Magnetic moments of TaNb2Ni9 (P63mc)

The starting structure is that of NbCo3 (P63mc), with Co replaced by Ni, and the Nb on one of its sites replaced by Ta.

Method
VASP relaxed the atoms and the lattice in PBE, with PBE PAW potentials (Ni_pv, Nb_pv, Ta_pv), a 520 eV cutoff, Gaussian smearing of 0.1 eV and 7×7×2 k-points along the computed cell's own vectors. The spins are collinear and spin–orbit coupling is left out, so no moment has an orbital part. An atom's moment is the part within a sphere round it, so the atoms' moments needn't add up to the cell's.

Computing times, on virtual CPUs of a shared server
Method | k-points | Work | Runs | Total CPU time
PBE (VASP) | 7×7×2 | 1 cell of 24 atoms, relaxed | 2 | 2.9 h
A total includes any relaxation, mostly from another method's geometry, and further runs for band edges, spin states, other properties or references, whose cells and meshes can differ.

The PBE formation energy is against the pure elements, each relaxed by the same method, and has no fitted corrections. In a test on known compounds, such values lay typically 0.05 eV per atom from measured enthalpies, and over 0.18 in one case of ten. It doesn't show whether the crystal is stable against other compounds.

Structure
The crystal is hexagonal, P63mc (No. 186), with a = 4.716 Å, c = 15.517 Å. These and the sites are of the conventional cell, and the computed one has 24 atoms.

Element | Site | Position | Spin moment in PBE (μB)
Ni | 6c | 0.0002, 0.5001, 0.4988 | 0.00
Ni | 6c | 0.1650, 0.3300, 0.2502 | 0.00
Ni | 2b | 2/3, 1/3, 0.3490 | 0.00
Ni | 2b | 1/3, 2/3, 0.3740 | 0.00
Ni | 2b | 1/3, 2/3, 0.1228 | 0.00
Nb | 2b | 2/3, 1/3, 0.1717 | 0.00
Nb | 2a | 0, 0, 0.0890 | 0.00
Ta | 2a | 0, 0, 0.3964 | 0.00

Results
Property | Method and value
Net spin moment of the 24-atom cell | PBE gives 0.01 μB
Formation energy | PBE gives −0.216 eV/atom
Volume | PBE gives 12.45 Å³ per atom

In PBE the state given has no atom with a moment of 0.1 μB or more, and no gap or one of under 0.1 eV. Its spins started with sizes of 1.5 μB on Ni. The crystal was relaxed from a start with parallel spins. No antiparallel start was tried, and one might keep its moments. The relaxation kept the symmetry of the atoms and their starting spins. Any distortions of under 0.02 Å were then averaged out.